Computed properties of TiPtNiCd (I-4m2)

TiPtNiCd was built from TiPtNiZn (I-4m2) by replacing Zn by Cd.

Method
We optimised the atoms and lattice with plane-wave r2SCAN in VASP, keeping the symmetry. We then ran LAK (VASP) on the result. For comparison we relaxed it with PBEsol (GPAW) and the machine-learned potential SevenNet-0.

Computing times, on virtual CPUs of a shared Intel Xeon server
Method | k-points | One run
r2SCAN (VASP) | 14×14×14 | not given
r2SCAN (GPAW) | 14×14×14 | 4.3 min on 8 CPUs
PBEsol (GPAW) | 14×14×14 | 2.6 min on 4 CPUs
LAK (VASP) | 14×14×14 | not given
SevenNet-0 | n/a | under 1 s on 1 CPU
One run is the wall time to compute the 4-atom cell from scratch, at fixed geometry with those k-points, plus any analysis of its bands, orbitals and charges, which differs between methods.

The properties listed below are for a state with no moment on Ni. The Fermi velocity is from interpolated bands, which at times puts it 10 to 20% too low. The density of states is a broadened average over interpolated bands, and can be 20% or more from the value at the Fermi level itself.

Structure
{"space_group": "I-4m2 (No. 119)", "abc_angstrom": [4.019, 4.019, 7.449], "angles": [90, 90, 90], "sites": [["Ti", "2a", 0, 0, 0], ["Ni", "2d", 0.5, 0, 0.25], ["Cd", "2b", 0, 0, 0.5], ["Pt", "2c", 0, 0.5, 0.25]]}

Stability
At 0 K, SevenNet-0 finds it unstable, with imaginary vibration in a supercell of 32 atoms (down to 38i cm⁻¹).

Properties
Property | r2SCAN | PBEsol | SevenNet-0 | LAK
Formation energy (eV/atom) | −0.453 | −0.446 | −0.463 | n/a
Volume per atom (Å³) | 15.04 | 14.66 | 15.58 | n/a
Bulk modulus (GPa) | n/a | n/a | 144 | n/a
Density of states at E_F (states/eV per atom) | 0.53 | 0.76 | n/a | 0.45
Mean Fermi velocity (10⁵ m/s) | 2.1 | 1.5 | n/a | 2.3

It has no band gap in r2SCAN, and the states at the Fermi level are mainly Ti d and Ni d.